CsAg2RhF6 (R-3)

CsAg2RhF6 was built from RbAg2RhF6 (R-3) by replacing Rb by Cs.

How was it computed?
r2SCAN: meta-GGA DFT (our DFT code), gave the structure
HSE06: hybrid DFT (our DFT code), at the r2SCAN geometry
PBEsol: plane-wave DFT (our DFT code), relaxed for itself

Computing times, on virtual CPUs of a shared AMD EPYC server
Method | k-points | One run
r2SCAN (our DFT code) | 5×5×5 | 39 s on 1 CPU
PBEsol (our DFT code) | 5×5×5 | 31 s on 1 CPU
MS2 (VASP) | 5×5×5 | not given
TASK (VASP) | 5×5×5 | not given
HSE06 (our DFT code) | 3×3×3 | 40 s on 1 CPU
sX-LDA (VASP) | 3×3×3 | not given
One run is the wall time to compute the 10-atom cell from scratch, at fixed geometry with those k-points, plus any analysis of its bands, orbitals and charges, which differs between methods.

Where are the atoms?
data_CsAg2RhF6
_symmetry_space_group_name_H-M 'R-3'
_symmetry_Int_Tables_number 148
_cell_length_a 6.394
_cell_length_b 6.394
_cell_length_c 14.96
_cell_angle_alpha 90
_cell_angle_beta 90
_cell_angle_gamma 120
loop_
_atom_site_label
_atom_site_fract_x
_atom_site_fract_y
_atom_site_fract_z
F1 0.0628 0.4421 0.0879
Cs1 0 0 0
Rh1 0 0 0.5
Ag1 0 0 0.2832

What does the calculation predict?
Band gap (eV): r2SCAN gives 2.27, HSE06 gives 3.93, PBEsol gives 1.51
Formation energy (eV/atom): r2SCAN gives −1.814, PBEsol gives −1.528
Volume per atom (Å³): r2SCAN gives 17.66, PBEsol gives 17.41
Mean static permittivity: r2SCAN gives 6.4, PBEsol gives 7.0

In r2SCAN the gap is indirect; the valence edge is mainly Rh d and F p; the conduction edge is mainly Cs s and Ag s. Local-orbital LDA in the program SIESTA disagrees on the volume per atom, giving 16.08 Å³. The Bethe-Salpeter method HSE06+BSE in the program VASP has no result, as its attraction between an electron and a hole came out nearly as large as the gap, or larger.

What is known of its stability?
At 0 K, r2SCAN finds no imaginary vibration at the zone centre, though the machine-learned potential PET-MAD-S 1.6+D3(BJ) finds it unstable, with imaginary vibration in a supercell of 80 atoms (down to 31i cm⁻¹).